Relaxed structures: Ba4CaO5

Biaxial strain was applied to Ba4CaO5 in the (100) plane. Positive strain is tensile. Indices refer to the conventional cell of the ordered crystal (I4/mmm). The atoms and the rest of the lattice relaxed, so that the only stress is the imposed one.

Ba4CaO5 (I4/mmm), -1.6% biaxial strain in the (100) plane, relaxed in PBE (VASP):
{"group": "Immm", "cell": {"a": 3.829, "b": 3.936, "c": 27.069}, "sites": [["Ba", "4i", 0, 0, 0.0938], ["Ba", "4i", 0, 0, 0.3017], ["Ca", "2c", 0, 0, 0.5], ["O", "2a", 0, 0, 0], ["O", "4i", 0, 0, 0.2019], ["O", "4i", 0, 0, 0.4126]]}

Ba4CaO5 (I4/mmm), -0.8% biaxial strain in the (100) plane, relaxed in PBE (VASP):
{"group": "Immm", "cell": {"a": 3.861, "b": 3.913, "c": 27.289}, "sites": [["Ba", "4i", 0, 0, 0.0934], ["Ba", "4i", 0, 0, 0.3016], ["Ca", "2c", 0, 0, 0.5], ["O", "2a", 0, 0, 0], ["O", "4i", 0, 0, 0.2021], ["O", "4i", 0, 0, 0.413]]}

Ba4CaO5 (I4/mmm), +0.8% biaxial strain in the (100) plane, relaxed in PBE (VASP):
{"group": "Immm", "cell": {"a": 3.871, "b": 3.923, "c": 27.729}, "sites": [["Ba", "4i", 0, 0, 0.0924], ["Ba", "4i", 0, 0, 0.3011], ["Ca", "2c", 0, 0, 0.5], ["O", "2a", 0, 0, 0], ["O", "4i", 0, 0, 0.2025], ["O", "4i", 0, 0, 0.4141]]}

Ba4CaO5 (I4/mmm), +1.6% biaxial strain in the (100) plane, relaxed in PBE (VASP):
{"group": "Immm", "cell": {"a": 3.853, "b": 3.954, "c": 27.95}, "sites": [["Ba", "4i", 0, 0, 0.0918], ["Ba", "4i", 0, 0, 0.3008], ["Ca", "2c", 0, 0, 0.5], ["O", "2a", 0, 0, 0], ["O", "4i", 0, 0, 0.2029], ["O", "4i", 0, 0, 0.4147]]}

Ba4CaO5 (I4/mmm), +1.6% biaxial strain in the (100) plane, other dimensions held, relaxed in PBE (VASP):
{"group": "Immm", "cell": {"a": 3.892, "b": 3.954, "c": 27.95}, "sites": [["Ba", "4i", 0, 0, 0.0917], ["Ba", "4i", 0, 0, 0.3007], ["Ca", "2c", 0, 0, 0.5], ["O", "2a", 0, 0, 0], ["O", "4i", 0, 0, 0.2029], ["O", "4i", 0, 0, 0.4148]]}
